AlInO2 (I4mm)

AlInO2 was derived from InO (I4/mmm) by replacing 50% of the In by Al in an ordered pattern.

How was it computed?
Structure relaxed by r2SCAN in our DFT code. Also run on that structure: the hybrid HSE06 (our DFT code). Relaxed separately: PBEsol (our DFT code) and the machine-learned potential MACE-MPA-0.

Computing times, on virtual CPUs of a shared AMD EPYC server
Method | k-points | One run
r2SCAN (our DFT code) | 8×8×8 | 26 s on 1 CPU
PBEsol (our DFT code) | 8×8×8 | 16 s on 1 CPU
HLE17 (VASP) | 8×8×8 | not given
r2SCAN+D4 (our DFT code) | 8×8×8 | 9.5 s on 1 CPU
HSE06 (our DFT code) | 4×4×4 | 17 s on 1 CPU
DD-r2SCANH (our DFT code) | 4×4×4 | 20 s on 1 CPU
HSE06+BSE (VASP) | 8×8×8 | not given
MACE-MPA-0 | n/a | under 1 s on 1 CPU
One run is the wall time to compute the 4-atom cell from scratch, at fixed geometry with those k-points, plus any analysis of its bands, orbitals and charges, which differs between methods. One run of DD-r2SCANH (our DFT code) leaves out the run for its permittivity. The time of a method with +BSE in its name includes its semilocal bands and screening, but not the run whose gap it borrows.

Where are the atoms?
The crystal is tetragonal (I4mm). Its primitive cell in POSCAR format:
AlInO2
1.0
-2.5689 0 2.5689
2.5689 0 2.5689
-2.5689 4.5451 0
O Al In
2 1 1
Direct
0.2703 0.2297 0.4594
0.7703 0.7297 0.4594
0.8307 0.1693 0.3385
0.1287 0.8713 0.7426

Al has 4 O at 1.90 Å; In has 4 O at 2.23 Å.

What does the calculation predict?
Property | Method and value
Band gap (eV) | r2SCAN gives 2.91, HSE06 gives 3.40, PBEsol gives 2.28
Formation energy (eV/atom) | r2SCAN gives −2.078, PBEsol gives −1.899, MACE-MPA-0 gives −1.982
Volume per atom (Å³) | r2SCAN gives 15.00, PBEsol gives 15.01, MACE-MPA-0 gives 15.55
Mean static permittivity | r2SCAN gives 9.3, PBEsol gives 10.0
Bulk modulus (GPa) | PBEsol gives 110, MACE-MPA-0 gives 99
Harmonic-mean electron mass (m_e) | r2SCAN gives 0.284, PBEsol gives 0.259
Mean electronic permittivity | r2SCAN gives 4.46, PBEsol gives 4.88
Shear modulus (GPa) | PBEsol gives 37, MACE-MPA-0 gives 42
Highest TO phonon at Γ (cm⁻¹) | r2SCAN gives 636, PBEsol gives 619, MACE-MPA-0 gives 545

In r2SCAN the gap is indirect; the conduction edge is mainly Al s, O s and In s. Excitons were added by the Bethe-Salpeter equation (HSE06+BSE, in VASP), on r2SCAN bands moved rigidly to the gap of HSE06. The equation's k-mesh and limited bands can put its refractive index 5% off, or 10% near the absorption edge. HSE06's gap is often 1 to 3 eV too narrow in a wide-gap crystal, and about 1 eV in a thin film, which puts the excitons too low by as much, and an index up to 15% too high. In HSE06+BSE, the mean refractive index at 589 nm is 2.49.

What is known of its stability?
At 0 K, r2SCAN finds no imaginary vibration at the zone centre.